Relaxed structures: CdZn7S6Se2

One point defect at a time was put into CdZn7S6Se2: Cd-on-Zn antisite (site 6 of 7); Li interstitial. The perfect cell has 48 atoms. Its lattice was held, and the atoms relaxed.

CdZn7S6Se2 (P3m1), relaxed in r2SCAN+D4:
{"group": "P3m1", "cell": {"a": 3.877, "c": 25.549}, "sites": [["Cd", "1a", 0, 0, 0.2535], ["S", "1a", 0, 0, 0.0924], ["S", "1a", 0, 0, 0.3522], ["S", "1a", 0, 0, 0.5923], ["S", "1a", 0, 0, 0.8424], ["S", "1b", "1/3", "2/3", 0.2119], ["S", "1c", "2/3", "1/3", 0.4725], ["Se", "1b", "1/3", "2/3", 0.7167], ["Se", "1c", "2/3", "1/3", 0.9668], ["Zn", "1a", 0, 0, 0.0018], ["Zn", "1a", 0, 0, 0.5013], ["Zn", "1a", 0, 0, 0.7517], ["Zn", "1b", "1/3", "2/3", 0.1211], ["Zn", "1b", "1/3", "2/3", 0.621], ["Zn", "1c", "2/3", "1/3", 0.3813], ["Zn", "1c", "2/3", "1/3", 0.8711]]}

A neutral Cd-on-Zn antisite (site 6 of 7) in CdZn7S6Se2 (P3m1), 48-atom cell, relaxed in r2SCAN:
{"group": "P31m", "cell": {"a": 6.743, "c": 25.639}, "sites": [["Cd", "1a", 0, 0, 0.2533], ["Cd", "1a", 0, 0, 0.7517], ["Cd", "2b", "1/3", "2/3", 0.2534], ["S", "1a", 0, 0, 0.0931], ["S", "1a", 0, 0, 0.3516], ["S", "1a", 0, 0, 0.5919], ["S", "1a", 0, 0, 0.8491], ["S", "2b", "1/3", "2/3", 0.0939], ["S", "2b", "1/3", "2/3", 0.3518], ["S", "2b", "1/3", "2/3", 0.5898], ["S", "2b", "1/3", "2/3", 0.843], ["S", "3c", 0, 0.3333, 0.2124], ["S", "3c", 0, 0.6676, 0.4714], ["Se", "3c", 0, 0.3536, 0.7138], ["Se", "3c", 0, 0.6648, 0.9687], ["Zn", "1a", 0, 0, 0.0024], ["Zn", "1a", 0, 0, 0.5007], ["Zn", "2b", "1/3", "2/3", 0.0037], ["Zn", "2b", "1/3", "2/3", 0.4992], ["Zn", "2b", "1/3", "2/3", 0.7524], ["Zn", "3c", 0, 0.3327, 0.1218], ["Zn", "3c", 0, 0.3363, 0.6187], ["Zn", "3c", 0, 0.6634, 0.8733], ["Zn", "3c", 0, 0.6671, 0.3805]]}

A neutral Cd-on-Zn antisite (site 6 of 7) in CdZn7S6Se2 (P3m1), 48-atom cell, relaxed in PBEsol:
{"group": "P31m", "cell": {"a": 6.699, "c": 25.469}, "sites": [["Cd", "1a", 0, 0, 0.2483], ["Cd", "1a", 0, 0, 0.7466], ["Cd", "2b", "1/3", "2/3", 0.7465], ["S", "1a", 0, 0, 0.151], ["S", "1a", 0, 0, 0.4083], ["S", "1a", 0, 0, 0.6486], ["S", "1a", 0, 0, 0.9066], ["S", "2b", "1/3", "2/3", 0.1568], ["S", "2b", "1/3", "2/3", 0.4104], ["S", "2b", "1/3", "2/3", 0.6484], ["S", "2b", "1/3", "2/3", 0.9057], ["S", "3c", 0, 0.3324, 0.5288], ["S", "3c", 0, 0.6667, 0.7873], ["Se", "3c", 0, 0.3352, 0.0312], ["Se", "3c", 0, 0.6467, 0.2863], ["Zn", "1a", 0, 0, 0.4995], ["Zn", "1a", 0, 0, 0.9974], ["Zn", "2b", "1/3", "2/3", 0.2474], ["Zn", "2b", "1/3", "2/3", 0.5011], ["Zn", "2b", "1/3", "2/3", 0.996], ["Zn", "3c", 0, 0.3329, 0.6199], ["Zn", "3c", 0, 0.3365, 0.1268], ["Zn", "3c", 0, 0.6639, 0.3816], ["Zn", "3c", 0, 0.6674, 0.8779]]}

A neutral Cd-on-Zn antisite (site 6 of 7) in CdZn7S6Se2 (P3m1), 48-atom cell, relaxed in r2SCAN+D4:
{"group": "P31m", "cell": {"a": 6.716, "c": 25.549}, "sites": [["Cd", "1a", 0, 0, 0.2483], ["Cd", "1a", 0, 0, 0.7466], ["Cd", "2b", "1/3", "2/3", 0.7465], ["S", "1a", 0, 0, 0.1508], ["S", "1a", 0, 0, 0.4081], ["S", "1a", 0, 0, 0.6483], ["S", "1a", 0, 0, 0.907], ["S", "2b", "1/3", "2/3", 0.157], ["S", "2b", "1/3", "2/3", 0.4102], ["S", "2b", "1/3", "2/3", 0.6482], ["S", "2b", "1/3", "2/3", 0.9061], ["S", "3c", 0, 0.3323, 0.5286], ["S", "3c", 0, 0.6667, 0.7877], ["Se", "3c", 0, 0.3353, 0.0313], ["Se", "3c", 0, 0.6463, 0.2863], ["Zn", "1a", 0, 0, 0.4992], ["Zn", "1a", 0, 0, 0.9977], ["Zn", "2b", "1/3", "2/3", 0.2475], ["Zn", "2b", "1/3", "2/3", 0.5008], ["Zn", "2b", "1/3", "2/3", 0.9963], ["Zn", "3c", 0, 0.3329, 0.6195], ["Zn", "3c", 0, 0.3367, 0.1267], ["Zn", "3c", 0, 0.6638, 0.3814], ["Zn", "3c", 0, 0.6674, 0.8782]]}

A neutral Li interstitial in CdZn7S6Se2 (P3m1), 48-atom cell, relaxed in r2SCAN:
{"group": "P31m", "cell": {"a": 6.743, "c": 25.639}, "sites": [["Cd", "3c", 0, 0.6668, 0.2551], ["Li", "1a", 0, 0, 0.9158], ["S", "1a", 0, 0, 0.2129], ["S", "2b", "1/3", "2/3", 0.2131], ["S", "3c", 0, 0.3331, 0.4732], ["S", "3c", 0, 0.6659, 0.5922], ["S", "3c", 0, 0.6662, 0.0936], ["S", "3c", 0, 0.6667, 0.3535], ["S", "3c", 0, 0.6821, 0.8414], ["Se", "1a", 0, 0, 0.7145], ["Se", "2b", "1/3", "2/3", 0.7166], ["Se", "3c", 0, 0.3344, 0.966], ["Zn", "1a", 0, 0, 0.1232], ["Zn", "1a", 0, 0, 0.6185], ["Zn", "2b", "1/3", "2/3", 0.1234], ["Zn", "2b", "1/3", "2/3", 0.62], ["Zn", "3c", 0, 0.3333, 0.3819], ["Zn", "3c", 0, 0.3578, 0.8675], ["Zn", "3c", 0, 0.6662, 0.5008], ["Zn", "3c", 0, 0.6683, 0.0046], ["Zn", "3c", 0, 0.6695, 0.7495]]}

A neutral Li interstitial in CdZn7S6Se2 (P3m1), 48-atom cell, relaxed in PBEsol:
{"group": "P31m", "cell": {"a": 6.699, "c": 25.469}, "sites": [["Cd", "3c", 0, 0.3333, 0.7449], ["Li", "1a", 0, 0, 0.0845], ["S", "1a", 0, 0, 0.7866], ["S", "2b", "1/3", "2/3", 0.7865], ["S", "3c", 0, 0.318, 0.1585], ["S", "3c", 0, 0.3334, 0.6469], ["S", "3c", 0, 0.3336, 0.9059], ["S", "3c", 0, 0.3341, 0.408], ["S", "3c", 0, 0.667, 0.5271], ["Se", "1a", 0, 0, 0.2857], ["Se", "2b", "1/3", "2/3", 0.2836], ["Se", "3c", 0, 0.6644, 0.0337], ["Zn", "1a", 0, 0, 0.3819], ["Zn", "1a", 0, 0, 0.8765], ["Zn", "2b", "1/3", "2/3", 0.3803], ["Zn", "2b", "1/3", "2/3", 0.8764], ["Zn", "3c", 0, 0.3303, 0.9951], ["Zn", "3c", 0, 0.3305, 0.2504], ["Zn", "3c", 0, 0.3338, 0.4995], ["Zn", "3c", 0, 0.6428, 0.1322], ["Zn", "3c", 0, 0.6667, 0.6185]]}

A neutral Li interstitial in CdZn7S6Se2 (P3m1), 48-atom cell, relaxed in r2SCAN+D4:
{"group": "P31m", "cell": {"a": 6.716, "c": 25.549}, "sites": [["Cd", "3c", 0, 0.3331, 0.7448], ["Li", "1a", 0, 0, 0.0848], ["S", "1a", 0, 0, 0.7872], ["S", "2b", "1/3", "2/3", 0.787], ["S", "3c", 0, 0.3172, 0.1586], ["S", "3c", 0, 0.3333, 0.6464], ["S", "3c", 0, 0.3338, 0.9064], ["S", "3c", 0, 0.3342, 0.4077], ["S", "3c", 0, 0.667, 0.5267], ["Se", "1a", 0, 0, 0.2856], ["Se", "2b", "1/3", "2/3", 0.2834], ["Se", "3c", 0, 0.6655, 0.0341], ["Zn", "1a", 0, 0, 0.3816], ["Zn", "1a", 0, 0, 0.8769], ["Zn", "2b", "1/3", "2/3", 0.38], ["Zn", "2b", "1/3", "2/3", 0.8766], ["Zn", "3c", 0, 0.3303, 0.2504], ["Zn", "3c", 0, 0.3317, 0.9954], ["Zn", "3c", 0, 0.3339, 0.4991], ["Zn", "3c", 0, 0.6416, 0.1325], ["Zn", "3c", 0, 0.6667, 0.6181]]}
